Relaxed structures: Ca6Pt5Au

Films of Ca6Pt5Au with (001) faces were cut to different thicknesses. Each has the bulk's composition, and bare surfaces. Indices refer to the conventional cell of the ordered crystal (Immm). On the cubic axes of the simpler crystal in which Pt and Au aren't told apart, (001) is of the type {110}. The in-plane lattice was held at the bulk's, and all atoms relaxed.

The (001) surface of Ca6Pt5Au (Immm), 7.3 Å film, relaxed in r2SCAN:
12
Lattice="6.9783 0 0 0 4.9332 0 0 0 17.9815" pbc="T T F"
Ca 1.776 0 6.438
Ca 5.203 0 6.438
Pt 0 2.467 6.731
Pt 3.489 2.467 6.665
Au 0 0 8.991
Pt 3.489 0 8.991
Ca 1.799 2.467 8.991
Ca 5.18 2.467 8.991
Pt 0 2.467 11.251
Pt 3.489 2.467 11.317
Ca 1.776 0 11.543
Ca 5.203 0 11.543

The (001) surface of Ca6Pt5Au (Immm), 7.3 Å film, relaxed in PBEsol:
12
Lattice="6.9087 0 0 0 4.8844 0 0 0 17.9815" pbc="T T F"
Ca 1.757 0 6.453
Ca 5.152 0 6.453
Pt 3.454 2.442 6.701
Pt 0 2.442 6.757
Au 0 0 8.991
Pt 3.454 0 8.991
Ca 1.777 2.442 8.991
Ca 5.131 2.442 8.991
Pt 0 2.442 11.224
Pt 3.454 2.442 11.281
Ca 1.757 0 11.529
Ca 5.152 0 11.529

The (001) surface of Ca6Pt5Au (Immm), 14.7 Å film, relaxed in r2SCAN:
24
Lattice="6.9783 0 0 0 4.9332 0 0 0 25.3137" pbc="T T F"
Ca 1.781 0 6.364
Ca 5.197 0 6.364
Pt 3.489 2.467 6.709
Pt 0 2.467 6.775
Au 0 0 8.804
Pt 3.489 0 8.807
Ca 1.797 2.467 9.026
Ca 5.181 2.467 9.026
Ca 1.768 0 11.42
Ca 5.211 0 11.42
Pt 0 2.467 11.476
Pt 3.489 2.467 11.529
Pt 0 0 13.785
Pt 3.489 0 13.837
Ca 1.721 2.467 13.894
Ca 5.257 2.467 13.894
Ca 1.692 0 16.287
Ca 5.286 0 16.287
Pt 0 2.467 16.507
Au 3.489 2.467 16.51
Pt 3.489 0 18.539
Pt 0 0 18.605
Ca 1.708 2.467 18.95
Ca 5.27 2.467 18.95

The (001) surface of Ca6Pt5Au (Immm), 14.7 Å film, relaxed in PBEsol:
24
Lattice="6.9087 0 0 0 4.8844 0 0 0 25.3137" pbc="T T F"
Ca 1.762 0 6.4
Ca 5.147 0 6.4
Pt 0 2.442 6.847
Pt 3.454 2.442 6.791
Au 0 0 8.807
Pt 3.454 0 8.806
Ca 1.776 2.442 9.081
Ca 5.133 2.442 9.081
Ca 1.749 0 11.414
Ca 5.16 0 11.414
Pt 0 2.442 11.515
Pt 3.454 2.442 11.564
Pt 0 0 13.75
Pt 3.454 0 13.799
Ca 1.705 2.442 13.9
Ca 5.203 2.442 13.9
Ca 1.679 0 16.233
Ca 5.23 0 16.233
Pt 0 2.442 16.508
Au 3.454 2.442 16.507
Pt 0 0 18.522
Pt 3.454 0 18.467
Ca 1.692 2.442 18.914
Ca 5.216 2.442 18.914

The (001) surface of Ca6Pt5Au (Immm), 22.0 Å film, relaxed in r2SCAN:
36
Lattice="6.9783 0 0 0 4.9332 0 0 0 32.6459" pbc="T T F"
Ca 1.779 0 6.353
Ca 5.199 0 6.353
Pt 0 2.467 6.741
Pt 3.489 2.467 6.673
Au 0 0 8.808
Pt 3.489 0 8.808
Ca 1.796 2.467 8.985
Ca 5.182 2.467 8.985
Ca 1.767 0 11.419
Ca 5.212 0 11.419
Pt 0 2.467 11.411
Pt 3.489 2.467 11.458
Pt 0 0 13.841
Ca 1.719 2.467 13.825
Ca 5.259 2.467 13.825
Pt 3.489 0 13.893
Ca 1.693 0 16.323
Ca 5.285 0 16.323
Pt 0 2.467 16.323
Au 3.489 2.467 16.323
Pt 0 0 18.805
Pt 3.489 0 18.753
Ca 1.719 2.467 18.821
Ca 5.259 2.467 18.821
Ca 1.767 0 21.227
Ca 5.212 0 21.227
Pt 0 2.467 21.235
Pt 3.489 2.467 21.188
Ca 1.796 2.467 23.661
Ca 5.182 2.467 23.661
Au 0 0 23.838
Pt 3.489 0 23.838
Pt 0 2.467 25.905
Pt 3.489 2.467 25.973
Ca 1.779 0 26.293
Ca 5.199 0 26.293

The (001) surface of Ca6Pt5Au (Immm), 22.0 Å film, relaxed in PBEsol:
36
Lattice="6.9087 0 0 0 4.8844 0 0 0 32.6459" pbc="T T F"
Ca 1.76 0 6.427
Ca 5.149 0 6.427
Pt 0 2.442 6.848
Pt 3.454 2.442 6.794
Au 0 0 8.851
Pt 3.454 0 8.851
Ca 1.774 2.442 9.075
Ca 5.134 2.442 9.075
Ca 1.748 0 11.457
Ca 5.161 0 11.457
Pt 0 2.442 11.481
Pt 3.454 2.442 11.52
Pt 0 0 13.858
Pt 3.454 0 13.905
Ca 1.703 2.442 13.858
Ca 5.205 2.442 13.858
Ca 1.678 0 16.323
Ca 5.23 0 16.323
Pt 0 2.442 16.323
Au 3.454 2.442 16.323
Pt 3.454 0 18.741
Pt 0 0 18.788
Ca 1.703 2.442 18.788
Ca 5.205 2.442 18.788
Pt 3.454 2.442 21.126
Ca 1.748 0 21.189
Ca 5.161 0 21.189
Pt 0 2.442 21.165
Ca 1.774 2.442 23.571
Ca 5.134 2.442 23.571
Au 0 0 23.795
Pt 3.454 0 23.795
Pt 0 2.442 25.798
Pt 3.454 2.442 25.852
Ca 1.76 0 26.219
Ca 5.149 0 26.219
